Relaxed structures: CdTiO3

The crystal structure of CdTiO3 was changed from Pna21 to Pm-3m, R-3, Pnma or Pmc21. The composition was held, and the atoms and the lattice relaxed within each structure's symmetry.

CdTiO3 (Pna21), relaxed in r2SCAN (VASP):
{"group": "Pna2_1", "cell": {"a": 5.44, "b": 5.321, "c": 7.659}, "sites": [["Cd", "4a", 0.0399, 0.0095, 0.2531], ["O", "4a", 0.0285, 0.4093, 0.7459], ["O", "4a", 0.1968, 0.8008, 0.5434], ["O", "4a", 0.2116, 0.7962, 0.9485], ["Ti", "4a", 0.0047, 0.4994, 0.5041]]}

CdTiO3 (Pna21), relaxed in LDA (SIESTA):
{"group": "Pna2_1", "cell": {"a": 5.364, "b": 5.256, "c": 7.557}, "sites": [["Cd", "4a", 0.0403, 0.0087, 0.2513], ["O", "4a", 0.0293, 0.4092, 0.7476], ["O", "4a", 0.197, 0.8032, 0.5447], ["O", "4a", 0.2064, 0.7991, 0.9494], ["Ti", "4a", 0.0033, 0.4998, 0.5022]]}

CdTiO3 (Pm-3m), unstable to distortion according to a learned potential, relaxed in r2SCAN (VASP):
{"group": "Pm-3m", "cell": {"a": 3.851}, "sites": [["Cd", "1a", 0, 0, 0], ["O", "3c", 0, 0.5, 0.5], ["Ti", "1b", 0.5, 0.5, 0.5]]}

CdTiO3 (Pm-3m), unstable to distortion according to a learned potential, relaxed in LDA (SIESTA):
{"group": "Pm-3m", "cell": {"a": 3.806}, "sites": [["Cd", "1a", 0, 0, 0], ["O", "3c", 0, 0.5, 0.5], ["Ti", "1b", 0.5, 0.5, 0.5]]}

CdTiO3 (R-3), relaxed in r2SCAN (VASP):
{"group": "R-3", "cell": {"a": 5.26, "c": 14.918}, "sites": [["Cd", "6c", 0, 0, 0.3633], ["O", "18f", 0.0115, 0.3903, 0.4261], ["Ti", "6c", 0, 0, 0.1502]]}

CdTiO3 (R-3), relaxed in LDA (SIESTA):
{"group": "R-3", "cell": {"a": 5.205, "c": 14.615}, "sites": [["Cd", "6c", 0, 0, 0.3649], ["O", "18f", 0.0139, 0.3924, 0.4253], ["Ti", "6c", 0, 0, 0.1493]]}

CdTiO3 (Pnma), relaxed in LDA (SIESTA):
{"group": "Pnma", "cell": {"a": 5.364, "b": 7.552, "c": 5.257}, "sites": [["Cd", "4c", 0.0404, 0.25, 0.9915], ["O", "4c", 0.0293, 0.75, 0.5905], ["O", "8d", 0.2014, 0.5475, 0.1986], ["Ti", "4b", 0, 0, 0.5]]}

CdTiO3 (Pmc21), relaxed in r2SCAN (VASP):
{"group": "Pmc2_1", "cell": {"a": 7.638, "b": 5.328, "c": 5.446}, "sites": [["Cd", "2a", 0, 0.2447, 0.6117], ["Cd", "2b", 0.5, 0.2621, 0.6923], ["O", "2a", 0, 0.3387, 0.1739], ["O", "2b", 0.5, 0.1588, 0.117], ["O", "4c", 0.2034, 0.0488, 0.8481], ["O", "4c", 0.2978, 0.4502, 0.4406], ["Ti", "4c", 0.2505, 0.2464, 0.1589]]}

CdTiO3 (Pmc21), relaxed in PBEsol (VASP):
{"group": "Pmc2_1", "cell": {"a": 7.609, "b": 5.308, "c": 5.432}, "sites": [["Cd", "2a", 0, 0.2454, 0.6111], ["Cd", "2b", 0.5, 0.2626, 0.6933], ["O", "2a", 0, 0.3394, 0.1736], ["O", "2b", 0.5, 0.1579, 0.1151], ["O", "4c", 0.2029, 0.0504, 0.8462], ["O", "4c", 0.2984, 0.4488, 0.4412], ["Ti", "4c", 0.2506, 0.2456, 0.1612]]}
